ScZr3Al12 (P4mm)

This crystal was built from ScHf3Al12 (P4mm; itself made from ScHf3Ga12 by substitution) by replacing Hf by Zr.

PBE: plane-wave DFT (VASP), gave the structure
MACE-MPA-0: machine-learned potential, relaxed for itself

Computing times, on virtual CPUs of a shared Intel Xeon (Granite Rapids) server
Method | k-points | One run
PBE (VASP) | 8×8×2 | not given
r2SCAN (our DFT code) | 8×8×2 | 61 s on 1 CPU
MACE-MPA-0 | n/a | under 1 s on 1 CPU
One run is the wall time to compute the 16-atom cell from scratch, at fixed geometry with those k-points, plus any analysis of its bands, orbitals and charges, which differs between methods.

The density of states is a broadened average over interpolated bands, and can be 20% or more from the value at the Fermi level itself.

Formation energy (eV/atom): PBE gives −0.476, MACE-MPA-0 gives −0.459
Volume per atom (Å³): PBE gives 17.50, MACE-MPA-0 gives 17.21
Bulk modulus (GPa): MACE-MPA-0 gives 106
Density of states within 0.4 eV of E_F (states/eV per atom): PBE gives 0.29

It has no band gap in PBE, and the states at the Fermi level are mainly Zr d and Al p.

At 0 K, MACE-MPA-0 finds no imaginary vibration in a supercell of 64 atoms.

data_ScZr3Al12
_symmetry_space_group_name_H-M 'P4mm'
_symmetry_Int_Tables_number 99
_cell_length_a 4.024
_cell_length_b 4.024
_cell_length_c 17.294
_cell_angle_alpha 90
_cell_angle_beta 90
_cell_angle_gamma 90
loop_
_atom_site_label
_atom_site_fract_x
_atom_site_fract_y
_atom_site_fract_z
Al1 0 0.5 0.9998
Al2 0 0.5 0.501
Al3 0.5 0.5 0.8721
Al4 0 0 0.3761
Al5 0 0 0.6241
Al6 0.5 0.5 0.1256
Al7 0 0.5 0.7497
Al8 0 0.5 0.2502
Sc1 0.5 0.5 0.6192
Zr1 0 0 0.118
Zr2 0 0 0.8824
Zr3 0.5 0.5 0.3812